Relaxed structures from a DFT study of interstitial Ta in InP (F-43m)

They can include metastable forms and reference structures, such as a clean host or a free molecule. Learned potentials proposed many of the starting structures, and made any amorphous part.

A periodic cell (In64P64Ta, charge +5), relaxed in r2SCAN+rVV10:
129
Lattice="-11.7714 0 11.7714 0 11.7714 11.7714 -11.7714 11.7714 0" pbc="T T T"
In -2.944 2.943 0.015
In -0.141 0.144 0.141
In -5.748 5.751 0.138
In -8.83 8.84 0.276
In -2.942 0.013 2.944
In -5.869 2.942 2.943
In -0.014 2.942 2.946
In -2.942 5.869 2.944
In -8.816 5.882 2.997
In -11.777 8.841 3
In -5.876 8.822 2.998
In -8.836 11.783 3.001
P -4.416 4.415 4.42
P -7.358 7.363 4.433
P -10.293 10.298 4.435
P -13.239 13.238 4.419
In -5.744 0.144 5.746
In -0.138 5.75 5.749
In -2.94 2.942 5.875
In -8.819 3.002 5.877
In -11.76 5.898 5.897
In -5.886 5.888 5.889
In -14.657 8.841 5.879
In -8.826 8.829 5.909
In -2.997 8.824 5.877
In -11.768 11.769 5.891
In -5.895 11.765 5.896
In -8.838 14.663 5.88
P -7.36 4.433 7.362
P -10.298 7.36 7.36
P -4.431 7.364 7.36
P -13.224 10.298 7.365
P -7.356 10.302 7.358
P -10.295 13.226 7.363
P -16.178 13.251 7.4
P -13.248 16.181 7.398
In -8.829 0.281 8.828
In -11.781 3.002 8.837
In -5.877 3.001 8.822
In -14.661 5.883 8.839
In -8.828 5.908 8.829
In -2.996 5.882 8.819
In -17.381 8.84 8.827
In -11.749 8.83 8.831
In -5.907 8.83 8.828
In -0.276 8.84 8.829
In -14.656 11.783 8.823
In -8.828 11.751 8.83
In -3 11.784 8.835
In -11.777 14.663 8.821
In -5.879 14.664 8.838
In -8.829 17.388 8.828
P -10.297 4.434 10.297
P -13.226 7.363 10.299
P -7.358 7.36 10.299
P -16.133 10.348 10.346
P -10.3 10.302 10.301
P -4.432 10.299 10.294
P -13.242 13.249 10.322
P -7.36 13.227 10.296
P -19.087 13.299 10.343
P -10.341 16.139 10.342
P -16.183 16.19 10.32
P -13.294 19.094 10.34
In -8.838 3.002 11.781
In -11.77 5.889 11.77
In -5.897 5.898 11.762
In -14.66 8.823 11.782
In -8.83 8.83 11.75
In -2.998 8.841 11.779
In -17.638 11.799 11.793
In -11.761 11.765 11.763
In -5.888 11.77 11.768
In -14.711 14.723 11.778
In -8.818 14.664 11.779
In -11.786 17.65 11.787
P -13.239 4.415 13.24
P -10.299 7.364 13.226
P -13.246 10.324 13.246
P -7.363 10.299 13.224
P -4.416 13.238 13.241
P -16.18 13.259 13.249
P -10.32 13.25 13.243
P -19.111 16.19 13.246
P -13.245 16.193 13.245
P -16.186 19.112 13.243
P -13.248 22.033 13.25
P -16.177 7.396 13.252
P -19.084 10.348 13.297
P -22.031 13.251 13.251
P -7.393 16.18 13.251
P -10.339 19.093 13.296
In -8.84 5.883 14.661
In -11.781 8.824 14.66
In -5.878 8.842 14.658
In -14.715 11.785 14.714
In -8.821 11.784 14.657
In -17.652 14.723 14.718
In -11.777 14.724 14.71
In -14.714 17.658 14.715
P -10.345 10.35 16.133
P -19.089 19.094 16.133
P -13.25 7.398 16.179
P -16.183 10.324 16.183
P -19.108 13.249 16.187
P -13.25 13.261 16.178
P -7.397 13.251 16.179
P -22.033 16.181 16.18
P -16.184 16.193 16.183
P -10.318 16.19 16.183
P -13.242 19.112 16.186
P -16.179 22.033 16.181
In -8.828 8.84 17.381
In -11.794 11.801 17.635
In -17.643 17.65 17.642
In -14.718 14.724 17.651
P -13.295 10.35 19.083
P -16.186 13.25 19.107
P -10.343 13.3 19.086
P -19.087 16.139 19.087
P -13.246 16.19 19.11
P -16.134 19.093 19.088
P -21.99 19.216 19.209
P -19.21 21.996 19.21
Ta -20.599 20.603 20.6
P -13.25 13.251 22.031
P -16.178 16.181 22.034
P -19.209 19.215 21.991
P -21.989 21.995 21.99

A periodic cell (In64P64Ta, atomic moments summing to 0.6 μB), relaxed in r2SCAN+rVV10:
129
Lattice="-11.7714 0 11.7714 0 11.7714 11.7714 -11.7714 11.7714 0" pbc="T T T"
In -3.088 3.098 0.056
In -5.96 5.961 0.1
In -0.346 0.443 0.353
In -11.764 8.882 2.898
In -8.865 11.754 2.892
In -5.946 2.992 2.991
In -8.893 5.962 2.951
In -2.993 5.952 2.992
In -5.955 8.899 2.954
In -3.063 0.062 3.064
In -0.055 3.099 3.088
P -7.388 7.393 4.431
P -10.325 10.331 4.418
P -4.456 4.457 4.455
P -13.293 13.303 4.473
In -14.658 8.852 5.817
In -8.849 14.65 5.799
In -8.887 2.97 5.941
In -2.99 2.993 5.944
In -11.794 5.911 5.893
In -5.925 5.933 5.923
In -8.857 8.866 5.899
In -11.794 11.802 5.888
In -5.952 0.093 5.951
In -0.097 5.959 5.957
In -2.956 8.897 5.953
P -7.387 4.44 7.386
P -10.317 7.377 7.367
P -4.433 7.391 7.387
P -13.252 10.312 7.355
P -7.367 10.325 7.368
P -16.221 13.275 7.425
P -10.307 13.257 7.354
P -13.279 16.22 7.427
In -17.409 8.746 8.696
In -8.669 17.284 8.671
In -14.684 5.848 8.847
In -11.783 8.843 8.838
In -14.72 11.772 8.838
In -8.835 11.79 8.836
In -11.775 14.719 8.836
In -11.783 2.935 8.868
In -5.941 2.97 8.885
In -8.858 5.909 8.857
In -2.949 5.963 8.891
In -5.898 8.865 8.857
In -2.892 11.755 8.869
In -5.798 14.65 8.852
P -10.324 4.43 10.325
P -13.255 7.366 10.309
P -7.368 7.376 10.316
P -16.204 10.292 10.292
P -10.308 10.315 10.307
P -4.417 10.329 10.327
P -19.186 13.219 10.299
P -13.248 13.245 10.299
P -7.354 13.256 10.309
P -16.196 16.212 10.319
P -10.284 16.193 10.284
P -13.186 19.216 10.281
In -11.751 17.724 11.75
In -8.864 2.935 11.781
In -11.798 5.898 11.797
In -5.89 5.911 11.792
In -14.722 8.84 11.778
In -8.838 8.842 11.782
In -2.894 8.88 11.765
In -17.724 11.748 11.771
In -11.78 11.78 11.779
In -5.888 11.799 11.797
In -14.721 14.72 11.769
In -8.838 14.718 11.777
P -19.219 10.259 13.175
P -13.249 10.307 13.249
P -16.189 13.211 13.206
P -10.301 13.244 13.249
P -19.127 16.169 13.227
P -13.2 16.183 13.199
P -16.13 19.142 13.213
P -10.284 19.214 13.189
P -13.297 4.483 13.297
P -16.221 7.429 13.28
P -10.308 7.365 13.255
P -7.356 10.31 13.253
P -4.473 13.303 13.295
P -7.429 16.22 13.281
P -22.108 13.434 13.426
P -13.369 22.157 13.371
In -8.845 5.848 14.683
In -11.778 8.84 14.721
In -5.816 8.851 14.659
In -14.724 11.778 14.722
In -8.84 11.77 14.72
In -17.649 14.688 14.681
In -11.771 14.721 14.72
In -14.672 17.648 14.674
P -19.13 13.203 16.124
P -16.123 16.134 16.124
P -19.007 19.045 16.05
P -13.212 19.143 16.131
P -13.279 7.428 16.221
P -16.203 10.323 16.202
P -10.294 10.291 16.206
P -13.209 13.212 16.188
P -7.427 13.274 16.221
P -10.323 16.212 16.197
P -22.085 16.3 16.295
P -16.285 22.097 16.285
In -8.697 8.747 17.411
In -17.589 17.6 17.59
In -11.775 11.749 17.722
In -17.667 11.801 17.668
In -14.681 14.688 17.652
P -18.967 15.97 18.97
P -21.804 18.981 19.044
P -16.049 19.045 19.007
P -16.125 13.202 19.133
P -13.227 16.169 19.13
P -13.18 10.261 19.217
P -10.304 13.22 19.184
P -19.153 21.956 19.155
Ta -20.486 20.356 20.488
In -23.318 20.814 20.835
In -20.827 23.451 20.821
P -19.039 18.983 21.804
P -13.423 13.43 22.114
P -16.296 16.301 22.09
P -22.501 22.56 22.502
In -20.843 20.808 23.32

A periodic cell (In64P64Ta, charge +2, atomic moments summing to 0.6 μB), relaxed in r2SCAN+rVV10:
129
Lattice="-11.7714 0 11.7714 0 11.7714 11.7714 -11.7714 11.7714 0" pbc="T T T"
In -2.948 2.956 0.018
In -8.905 8.764 0.291
In -5.861 2.966 2.924
In -14.71 11.763 2.95
In -0.011 2.959 2.96
In -8.808 5.821 3.014
In -11.794 8.842 2.964
In -5.886 8.831 2.976
In -8.842 11.795 2.978
P -4.406 4.43 4.415
P -7.359 7.354 4.426
P -10.301 10.297 4.42
P -13.237 13.239 4.418
In -5.874 0.103 5.877
In -8.821 2.97 5.891
In -2.918 2.964 5.873
In -11.767 5.901 5.884
In -5.883 5.891 5.89
In -14.701 8.84 5.869
In -8.828 8.831 5.893
In -2.978 8.837 5.892
In -11.77 11.769 5.891
In -5.897 11.782 5.899
In -8.839 14.71 5.896
P -7.353 4.427 7.361
P -10.297 7.361 7.356
P -4.422 7.357 7.366
P -13.239 10.295 7.358
P -7.355 10.301 7.36
P -10.297 13.237 7.363
P -16.16 13.28 7.375
P -13.211 16.22 7.359
In -17.372 8.803 8.735
In -8.821 0.049 8.784
In -11.752 2.963 8.827
In -5.896 2.958 8.83
In -14.639 5.822 8.843
In -3.013 5.823 8.815
In -8.824 5.899 8.828
In -11.761 8.829 8.827
In -5.888 8.835 8.834
In -14.678 11.793 8.818
In -8.823 11.765 8.833
In -2.971 11.794 8.845
In -11.765 14.711 8.819
In -5.878 14.702 8.849
In -8.845 17.561 8.825
In -0.28 8.764 8.896
P -10.293 4.428 10.297
P -13.229 7.353 10.296
P -7.353 7.363 10.3
P -16.145 10.32 10.307
P -10.294 10.298 10.299
P -4.412 10.299 10.307
P -19.141 13.244 10.277
P -7.351 13.234 10.306
P -13.231 13.259 10.302
P -16.21 16.157 10.324
P -10.303 16.171 10.325
P -13.351 19.006 10.358
In -17.694 11.754 11.739
In -11.777 0.087 11.779
In -8.825 2.954 11.751
In -17.629 5.923 11.774
In -11.764 5.89 11.771
In -5.884 5.901 11.771
In -14.676 8.83 11.772
In -8.819 8.833 11.766
In -2.957 8.842 11.797
In -11.754 11.781 11.758
In -5.878 11.77 11.779
In -14.734 14.684 11.78
In -8.805 14.702 11.783
In -11.798 17.602 11.801
P -13.239 4.43 13.248
P -16.184 7.399 13.242
P -10.29 7.357 13.234
P -13.228 10.318 13.23
P -7.349 10.296 13.245
P -16.205 13.195 13.229
P -4.404 13.238 13.247
P -10.298 13.253 13.239
P -19.106 16.157 13.213
P -7.348 16.216 13.22
P -13.221 22.087 13.227
P -19.131 10.317 13.282
P -22.052 13.276 13.258
P -13.265 16.14 13.264
P -16.181 19.127 13.255
P -10.359 19.004 13.36
In -8.839 5.827 14.646
In -14.718 5.896 14.708
In -11.764 8.837 14.678
In -14.716 11.756 14.712
In -8.809 11.792 14.686
In -17.652 14.689 14.696
In -11.78 14.685 14.732
In -14.717 17.645 14.716
In -17.639 20.611 14.71
P -19.084 19.015 16.093
P -13.258 7.412 16.17
P -16.198 10.316 16.197
P -10.3 10.321 16.152
P -13.233 13.196 16.198
P -19.128 13.26 16.199
P -7.368 13.284 16.164
P -16.172 16.144 16.169
P -22.065 16.211 16.208
P -10.323 16.158 16.207
P -13.253 19.124 16.181
P -16.205 22.089 16.212
In -8.754 8.796 17.4
In -11.807 5.926 17.607
In -14.697 14.69 17.649
In -17.636 17.607 17.635
In -11.742 11.758 17.687
P -18.955 21.816 18.962
P -13.276 10.319 19.131
P -16.19 13.255 19.128
P -10.289 13.268 19.122
P -19.112 16.177 19.131
P -13.212 16.158 19.102
P -16.08 19.007 19.079
P -21.997 19.262 19.213
Ta -20.625 20.868 20.614
P -19.204 19.3 22
P -13.25 13.276 22.053
P -16.191 16.203 22.071
P -22.246 21.783 22.247

A periodic cell (In64P64Ta, charge +4, atomic moments summing to 0.6 μB), relaxed in r2SCAN+rVV10:
129
Lattice="-11.7714 0 11.7714 0 11.7714 11.7714 -11.7714 11.7714 0" pbc="T T T"
In -2.953 2.955 0.017
In -0.119 0.128 0.106
In -5.819 5.84 0.061
In -8.853 8.852 0.258
In -2.942 0.012 2.945
In -5.87 2.956 2.933
In -2.943 5.873 2.943
In -0.013 2.952 2.953
In -8.815 5.871 2.991
In -11.778 8.838 2.99
In -5.869 8.823 2.991
In -8.835 11.78 2.989
P -4.418 4.421 4.422
P -7.359 7.364 4.428
P -10.295 10.297 4.43
P -13.236 13.237 4.421
In -5.774 0.129 5.771
In -0.091 5.819 5.8
In -8.818 2.99 5.879
In -2.933 2.952 5.871
In -11.762 5.897 5.896
In -5.889 5.893 5.891
In -14.669 8.838 5.88
In -8.827 8.83 5.904
In -2.99 8.826 5.877
In -11.766 11.768 5.892
In -5.898 11.771 5.9
In -8.839 14.677 5.88
P -7.36 4.43 7.362
P -10.298 7.361 7.36
P -4.427 7.364 7.362
P -13.229 10.297 7.364
P -7.358 10.301 7.361
P -10.296 13.231 7.362
P -16.174 13.254 7.389
P -13.242 16.191 7.388
In -8.838 0.236 8.82
In -11.779 2.991 8.839
In -5.88 2.986 8.821
In -14.668 5.871 8.844
In -8.828 5.906 8.829
In -2.986 5.88 8.821
In -11.754 8.829 8.832
In -5.902 8.831 8.829
In -17.399 8.852 8.803
In -0.238 8.855 8.84
In -14.67 11.779 8.824
In -8.826 11.758 8.831
In -2.989 11.782 8.838
In -11.777 14.677 8.82
In -5.87 14.675 8.846
In -8.833 17.407 8.824
P -10.295 4.43 10.298
P -13.23 7.363 10.3
P -7.358 7.36 10.3
P -16.14 10.338 10.345
P -10.298 10.301 10.299
P -4.427 10.297 10.298
P -13.242 13.248 10.312
P -7.358 13.232 10.3
P -19.097 13.28 10.334
P -10.335 16.141 10.345
P -16.187 16.187 10.314
P -13.283 19.098 10.335
In -8.838 2.986 11.779
In -11.767 5.892 11.769
In -5.894 5.896 11.763
In -14.668 8.822 11.789
In -8.828 8.831 11.754
In -2.985 8.839 11.78
In -17.638 11.796 11.792
In -11.759 11.771 11.759
In -5.887 11.77 11.77
In -14.712 14.719 11.773
In -8.812 14.677 11.788
In -11.785 17.647 11.789
P -13.236 4.421 13.24
P -10.296 7.364 13.23
P -13.239 10.326 13.241
P -7.36 10.298 13.23
P -10.313 13.247 13.243
P -4.417 13.238 13.241
P -19.115 16.186 13.242
P -13.249 16.184 13.249
P -7.376 16.196 13.241
P -16.185 19.115 13.243
P -13.242 22.045 13.245
P -16.18 7.387 13.25
P -19.085 10.338 13.29
P -22.042 13.251 13.253
P -16.177 13.258 13.252
P -10.336 19.086 13.298
In -8.837 5.879 14.671
In -11.781 8.827 14.666
In -5.878 8.838 14.671
In -14.715 11.778 14.715
In -8.82 11.782 14.668
In -17.656 14.719 14.717
In -11.772 14.719 14.714
In -14.714 17.657 14.716
P -10.338 10.342 16.144
P -19.095 19.098 16.146
P -13.25 7.397 16.178
P -16.188 10.325 16.191
P -19.117 13.248 16.188
P -13.253 13.259 16.176
P -7.388 13.258 16.172
P -22.044 16.194 16.19
P -16.18 16.184 16.181
P -10.315 16.187 16.19
P -13.242 19.116 16.188
P -16.185 22.044 16.186
In -8.818 8.854 17.422
In -11.791 11.797 17.638
In -17.641 17.646 17.643
In -14.716 14.719 17.658
P -13.285 10.342 19.09
P -16.185 13.247 19.117
P -10.34 13.291 19.089
P -19.084 16.14 19.093
P -13.24 16.187 19.115
P -16.132 19.085 19.092
P -22.001 19.177 19.202
P -19.174 22.002 19.205
Ta -20.607 20.598 20.593
P -13.259 13.261 22.039
P -19.199 19.204 22.001
P -21.996 22 22.028
P -16.186 16.192 22.051

A periodic cell (In64P64Ta, charge +1), relaxed in r2SCAN+rVV10:
129
Lattice="-11.7714 0 11.7714 0 11.7714 11.7714 -11.7714 11.7714 0" pbc="T T T"
In -3.012 3.019 0.019
In -5.939 5.984 0.049
In -8.951 8.941 0.076
In -0.158 0.22 0.155
In -5.896 2.974 2.943
In -11.763 8.85 2.926
In -8.839 11.776 2.942
In -3.002 0.018 3.002
In -0.022 3.02 3.011
In -8.836 5.889 2.979
In -5.894 8.855 2.969
P -4.423 4.436 4.422
P -7.364 7.373 4.426
P -10.303 10.309 4.412
P -13.259 13.263 4.431
In -14.684 8.848 5.838
In -5.941 0.103 5.936
In -8.845 2.958 5.909
In -2.945 2.975 5.895
In -11.777 5.91 5.889
In -5.896 5.902 5.895
In -0.055 5.988 5.934
In -8.833 8.849 5.894
In -2.971 8.855 5.89
In -11.777 11.783 5.88
P -13.24 10.302 7.348
P -10.299 13.248 7.346
P -7.366 4.427 7.365
P -10.299 7.37 7.358
P -4.425 7.373 7.363
P -7.357 10.32 7.357
P -16.181 13.277 7.39
P -13.244 16.216 7.38
In -17.402 8.777 8.71
In -8.753 17.432 8.744
In -11.757 2.946 8.833
In -5.908 2.961 8.844
In -14.667 5.842 8.849
In -8.834 5.901 8.833
In -2.978 5.888 8.836
In -11.765 8.841 8.825
In -5.892 8.849 8.832
In -14.694 11.784 8.818
In -8.827 11.786 8.826
In -2.939 11.774 8.837
In -11.774 14.712 8.813
In -0.083 8.936 8.95
In -20.723 11.759 8.971
P -10.3 4.422 10.302
P -13.232 7.362 10.296
P -7.358 7.371 10.298
P -16.162 10.298 10.287
P -10.297 10.313 10.296
P -4.409 10.308 10.303
P -19.15 13.23 10.296
P -7.345 13.246 10.299
P -13.238 13.253 10.293
P -16.205 16.19 10.317
P -10.286 16.167 10.288
P -13.25 19.109 10.3
In -17.673 11.756 11.743
In -8.833 2.951 11.764
In -11.774 5.891 11.774
In -5.89 5.912 11.776
In -14.688 8.838 11.772
In -8.826 8.842 11.763
In -2.923 8.85 11.764
In -11.763 11.789 11.76
In -5.878 11.782 11.776
In -14.715 14.717 11.764
In -8.813 14.709 11.775
In -11.749 17.662 11.753
P -10.296 7.363 13.232
P -19.133 10.308 13.243
P -13.232 10.322 13.232
P -7.347 10.302 13.238
P -16.181 13.218 13.211
P -10.296 13.251 13.237
P -19.118 16.173 13.222
P -13.218 16.178 13.219
P -7.381 16.215 13.245
P -16.153 19.137 13.227
P -10.297 19.113 13.25
P -13.257 4.441 13.256
P -16.184 7.41 13.259
P -22.071 13.329 13.316
P -4.43 13.263 13.258
P -13.29 22.104 13.292
In -8.851 5.843 14.668
In -14.728 5.913 14.721
In -11.772 8.839 14.687
In -5.84 8.848 14.683
In -14.708 11.779 14.71
In -8.82 11.782 14.691
In -17.643 14.698 14.68
In -11.764 14.717 14.715
In -14.686 17.654 14.685
P -16.136 16.145 16.139
P -19.043 19.028 16.071
P -13.265 7.41 16.177
P -16.195 10.336 16.193
P -10.286 10.296 16.162
P -19.124 13.244 16.157
P -13.208 13.216 16.184
P -7.391 13.278 16.177
P -10.317 16.19 16.205
P -13.227 19.137 16.152
P -22.091 16.268 16.254
P -16.255 22.097 16.254
In -8.711 8.773 17.405
In -20.62 14.693 17.608
In -14.679 14.697 17.645
In -17.604 17.605 17.605
In -17.666 11.802 17.665
In -11.737 11.757 17.676
P -19.045 16.085 19.046
P -16.069 19.03 19.043
P -13.241 10.306 19.127
P -16.156 13.242 19.123
P -13.218 16.169 19.12
P -21.875 19.16 19.145
P -19.068 21.886 19.066
P -10.284 13.222 19.158
In -17.609 14.691 20.619
Ta -20.596 20.649 20.606
P -19.144 19.16 21.865
P -13.316 13.329 22.069
P -16.254 16.267 22.088
P -22.304 22.163 22.294

A periodic cell (In27P27Ta, charge +1), relaxed in r2SCAN+rVV10:
55
Lattice="-8.8286 0 8.8286 0 8.8286 8.8286 -8.8286 8.8286 0" pbc="T T T"
In -5.942 5.928 0.032
In -2.821 0.126 2.815
In -3.006 5.865 2.879
P -4.44 4.4 4.393
P -7.36 7.356 4.396
P -10.246 10.356 4.401
In -3.028 2.878 5.845
In -11.409 5.946 5.837
In -5.933 11.647 5.834
In -8.738 2.897 5.875
In -0.527 5.766 5.927
In -5.889 5.893 5.868
In -14.664 8.852 5.95
In -8.8 8.859 5.864
In -2.995 8.861 5.88
P -7.322 4.4 7.352
P -10.171 7.388 7.43
P -4.437 7.363 7.353
P -13.231 10.258 7.404
P -7.355 10.29 7.391
P -10.563 13.1 7.507
In -11.68 2.968 8.797
In -14.706 11.75 8.816
In -8.868 11.757 8.826
In -8.735 5.876 8.871
In -3.044 5.916 8.892
In -11.735 8.811 8.853
In -5.875 8.818 8.854
P -4.389 10.348 10.236
P -10.254 16.171 10.243
P -10.274 4.44 10.291
P -13.283 7.36 10.261
P -10.252 10.238 10.346
P -16.205 10.298 10.267
P -13.229 13.156 10.307
P -7.349 13.206 10.26
P -7.266 7.307 10.373
In -14.747 8.826 11.732
In -5.876 11.753 11.748
In -8.789 14.71 11.728
In -8.74 3.058 11.779
In -8.788 8.751 11.815
In -11.735 11.739 11.784
In -14.646 14.585 11.758
P -10.443 7.384 13.18
P -7.287 10.229 13.238
P -13.274 10.282 13.196
P -10.182 13.172 13.204
P -13.007 16.165 13.241
P -16.282 13.393 13.586
Ta -14.426 14.734 14.608
P -16.274 15.89 15.931
P -13.249 13.287 16.047
P -10.27 10.286 16.131
In -8.773 8.81 17.558

A periodic cell (In27P27Ta, charge +1), relaxed in r2SCAN+rVV10:
55
Lattice="-8.8286 0 8.8286 0 8.8286 8.8286 -8.8286 8.8286 0" pbc="T T T"
Ta -5.905 5.82 2.443
In -0.014 2.936 2.946
P -4.649 4.593 4.383
P -7.103 7.091 4.403
P -10.297 10.283 4.415
In -2.998 3.033 5.791
In -8.764 8.78 5.798
In -8.851 2.936 5.918
In -2.958 8.819 5.9
In -5.859 5.821 6.258
P -10.235 7.297 7.276
P -7.309 10.246 7.292
P -13.269 10.344 7.284
P -10.317 13.257 7.31
P -7.438 4.32 7.503
P -4.346 7.402 7.482
In -11.703 8.881 8.63
In -8.837 11.74 8.691
In -0.026 8.84 8.829
In -2.996 11.794 8.834
In -8.859 5.875 8.885
In -5.894 8.838 8.874
In -14.707 11.724 8.882
In -11.73 14.699 8.875
P -10.3 10.293 10.221
P -10.318 4.375 10.311
P -7.377 7.356 10.312
P -13.118 7.468 10.289
P -16.22 10.279 10.318
P -4.398 10.278 10.327
P -13.241 13.227 10.305
P -10.285 16.193 10.33
P -7.473 13.053 10.452
In -11.708 5.886 11.741
In -8.874 8.836 11.742
In -11.765 11.745 11.73
In -5.897 5.883 11.756
In -14.724 8.899 11.761
In -5.892 11.609 11.829
In -8.935 14.716 11.822
In -11.769 17.644 11.78
P -10.327 7.357 13.241
P -13.225 10.287 13.237
P -16.192 13.23 13.221
P -13.247 16.168 13.226
P -7.417 10.262 13.275
P -10.325 13.192 13.253
In -8.845 5.879 14.656
In -5.878 8.839 14.658
In -14.703 11.777 14.668
In -11.785 14.695 14.677
P -16.27 16.273 16.068
P -10.345 10.303 16.204
P -13.261 13.253 16.153
In -14.732 14.869 17.392

A periodic cell (In64P64Ta, atomic moments summing to 0.6 μB), relaxed in r2SCAN+rVV10:
129
Lattice="-11.7714 0 11.7714 0 11.7714 11.7714 -11.7714 11.7714 0" pbc="T T T"
In -0.02 0.014 0.016
In -2.962 2.956 0.024
In -8.837 8.836 0
In -11.785 8.838 2.945
In -2.96 0.017 2.966
In -5.903 2.958 2.961
In -0.019 2.96 2.97
In -8.865 5.919 2.974
In -2.952 5.86 3.015
In -5.993 8.891 3.045
P -4.464 4.44 4.445
P -10.303 10.306 4.403
P -13.269 13.261 4.444
P -7.426 7.379 4.483
In -8.861 2.975 5.922
In -2.958 3.008 5.871
In -11.808 5.934 5.941
In -5.92 5.918 5.923
In -0.009 5.898 5.897
In -14.698 8.835 5.88
In -2.955 8.841 5.898
In -11.775 11.769 5.875
In -5.899 11.787 5.901
In -8.833 14.715 5.892
In -8.892 8.85 5.951
P -16.408 13.455 7.247
P -7.427 4.483 7.388
P -10.401 7.437 7.442
P -4.424 7.376 7.376
P -13.175 10.244 7.382
P -7.365 10.316 7.374
P -10.29 13.228 7.352
P -13.25 16.194 7.379
In -14.866 11.943 8.429
In -8.838 0.005 8.843
In -11.784 2.949 8.848
In -2.955 5.9 8.842
In -5.902 8.847 8.849
In -0.015 8.844 8.841
In -2.958 11.784 8.846
In -11.761 14.691 8.812
In -5.896 14.731 8.841
In -5.994 3.048 8.902
In -14.702 5.881 8.862
In -8.894 5.949 8.858
Ta -11.804 8.86 8.874
In -8.832 11.771 8.871
P -10.305 4.406 10.32
P -13.196 7.393 10.28
P -7.366 7.375 10.322
P -16.122 10.274 10.293
P -10.364 10.285 10.287
P -4.432 10.32 10.32
P -19.139 13.234 10.331
P -13.225 13.18 10.289
P -7.361 13.267 10.325
P -16.187 16.203 10.329
P -10.318 16.191 10.294
P -13.259 19.146 10.314
In -13.405 10.419 10.443
In -14.708 14.678 11.749
In -11.778 5.878 11.783
In -5.898 5.908 11.796
In -2.959 8.848 11.787
In -8.834 8.869 11.778
In -17.615 11.756 11.755
In -5.894 11.796 11.797
In -20.612 14.714 11.8
In -8.804 14.78 11.768
In -5.961 17.624 11.77
In -11.783 17.665 11.77
In -14.887 8.448 11.978
In -11.449 11.969 11.953
P -10.288 7.354 13.239
P -19.135 10.321 13.229
P -13.229 10.29 13.186
P -16.185 13.242 13.24
P -13.263 16.185 13.224
P -10.314 19.14 13.239
P -13.268 4.433 13.268
P -7.363 10.324 13.27
P -22.1 13.257 13.265
P -4.428 13.263 13.271
P -19.133 16.191 13.257
P -7.389 16.208 13.29
P -16.202 19.154 13.263
P -13.263 22.09 13.261
P -10.176 13.445 13.442
P -16.413 7.222 13.459
In -8.832 5.894 14.728
In -11.756 8.82 14.698
In -5.893 8.85 14.743
In -20.609 11.785 14.711
In -14.709 11.758 14.682
In -17.66 14.714 14.716
In -14.73 17.658 14.704
In -8.803 11.773 14.778
In -11.83 14.811 14.808
P -13.249 7.38 16.192
P -16.185 10.324 16.196
P -10.315 10.303 16.195
P -19.134 13.248 16.185
P -13.263 13.231 16.189
P -7.389 13.29 16.211
P -22.078 16.198 16.203
P -16.188 16.183 16.182
P -19.132 19.136 16.202
P -13.254 19.125 16.169
P -16.198 22.095 16.221
P -10.325 16.248 16.251
In -5.958 11.781 17.635
In -11.78 11.779 17.669
In -14.73 14.711 17.665
In -17.651 17.658 17.659
In -20.605 20.605 17.671
P -13.258 10.315 19.141
P -10.313 13.245 19.147
P -16.2 13.254 19.147
P -19.134 16.195 19.129
P -13.258 16.174 19.139
P -22.087 19.145 19.139
P -16.163 19.113 19.12
P -19.129 22.071 19.154
In -20.61 17.665 20.594
In -17.624 20.58 20.584
P -13.264 13.258 22.091
P -16.204 16.2 22.096
P -19.135 19.143 22.064
P -22.088 22.085 22.087

A periodic cell (In27P27Ta, atomic moments summing to 0.5 μB), relaxed in r2SCAN+rVV10:
55
Lattice="-8.8286 0 8.8286 0 8.8286 8.8286 -8.8286 8.8286 0" pbc="T T T"
In -5.959 5.924 0.146
In -2.937 0.161 2.929
In -8.844 5.949 2.902
In -2.948 5.879 2.933
In -5.906 2.946 2.985
P -4.433 4.439 4.424
P -7.365 7.383 4.406
P -10.271 10.379 4.443
In -11.618 5.926 5.809
In -8.834 2.981 5.893
In -2.98 2.961 5.891
In -5.897 5.928 5.888
In -0.152 5.896 5.948
In -8.851 8.844 5.875
In -5.854 11.544 5.886
In -5.926 0.088 5.96
P -7.365 4.448 7.359
P -10.294 7.372 7.365
P -4.406 7.37 7.366
P -7.391 10.246 7.403
P -13.256 10.34 7.38
P -10.341 13.2 7.394
In -8.863 0.201 8.847
In -5.896 2.984 8.825
In -8.861 5.883 8.84
In -2.907 5.94 8.847
In -11.799 8.834 8.808
In -8.833 11.758 8.84
In -5.882 8.815 8.859
P -10.324 4.408 10.295
P -7.378 7.344 10.298
P -13.237 7.363 10.31
P -10.291 10.263 10.303
P -4.46 10.367 10.271
P -13.189 13.216 10.258
P -7.384 13.21 10.341
P -10.302 16.285 10.299
P -16.171 10.394 10.354
In -5.813 5.897 11.616
In -14.731 8.839 11.743
In -8.775 3.105 11.85
In -8.805 8.823 11.8
In -11.749 11.76 11.758
P -13.116 16.096 13.095
P -10.309 7.346 13.23
P -13.179 10.232 13.187
P -10.258 13.234 13.193
P -7.378 10.316 13.277
P -15.988 13.353 13.427
In -11.738 8.822 14.729
Ta -14.718 15.038 14.724
P -13.422 13.387 15.98
P -10.373 10.401 16.169
P -16.395 16.072 16.371
In -11.894 11.921 17.594
